Tetragonal TiSiS4 from first principles

TiSiS4 was built from HfSiO4 (I41/amd) by replacing O by S, then replacing Hf by Ti.

Structure relaxed by r2SCAN in our DFT code. Also run on that structure: the hybrid HSE06 (VASP). Relaxed separately: PBEsol (our DFT code).

Computing times, on virtual CPUs of a shared AMD EPYC server
Method | k-points | One run
r2SCAN (our DFT code) | 5×5×5 | 29 s on 1 CPU
PBEsol (our DFT code) | 5×5×5 | 20 s on 1 CPU
GLLB-SC (GPAW) | 5×5×5 | not given
TASK (GPAW) | 5×5×5 | not given
r2SCAN0 (our DFT code) | 3×3×3 | 69 s on 1 CPU
HSE06 (VASP) | 3×3×3 | not given
PBEsol+DMFT (w2dynamics) | 6×6×6 | not given
One run is the wall time to compute the 12-atom cell from scratch, at fixed geometry with those k-points, plus any analysis of its bands, orbitals and charges, which differs between methods. DMFT's k-points and times are for primitive cells, which can have fewer atoms, and one run covers its bands and all the iterations of its loop.

The formation energy's elemental references include the S8 molecule.

The crystal is tetragonal (I41/amd). Its primitive cell in POSCAR format:
TiSiS4
1.0
-3.9818 3.9818 3.6573
3.9818 -3.9818 3.6573
3.9818 3.9818 -3.6573
S Si Ti
8 2 2
Direct
0.1082 0.2924 0.8158
0.6418 0.9576 0.6842
0.0424 0.7265 0.6842
0.7076 0.5235 0.8158
0.4765 0.2924 0.1842
0.2735 0.9576 0.3158
0.0424 0.3582 0.3158
0.7076 0.8918 0.1842
0.5 0.5 0
0.25 0.75 0.5
0.75 0.25 0.5
0 0 0

Property | Method and value
Band gap (eV) | r2SCAN gives 1.00, HSE06 gives 1.72, PBEsol gives 0.83
Formation energy (eV/atom) | r2SCAN gives −0.933, PBEsol gives −0.861
Volume per atom (Å³) | r2SCAN gives 19.33, PBEsol gives 18.83
Bulk modulus (GPa) | PBEsol gives 93
Harmonic-mean electron mass (m_e) | PBEsol gives 1.192
Harmonic-mean hole mass (m_e) | r2SCAN gives 0.98, PBEsol gives 0.98

In r2SCAN the gap is indirect; the valence edge is mainly S p; the conduction edge is mainly Ti d. r2SCAN0 typically makes a semiconductor's gap 0.7 eV too wide. The hybrid r2SCAN0 in our DFT code disagrees on the band gap, giving 2.55 eV. Dynamical mean-field theory (PBEsol+DMFT in w2dynamics; U = 3.7 eV and J = 0.57 eV on Ti d; a static U of 3 eV on S p) describes the paramagnet at 600 K. Such results depend on U and J, and a gap is typically 0.6 eV off. The paramagnet is an insulator, whose states are 7% Ti d just below the gap and 81% just above. It has a gap of about 1.1 eV and no large unscreened d moment.

At 0 K, r2SCAN finds it unstable, with imaginary vibration at the zone centre (down to 48i cm⁻¹).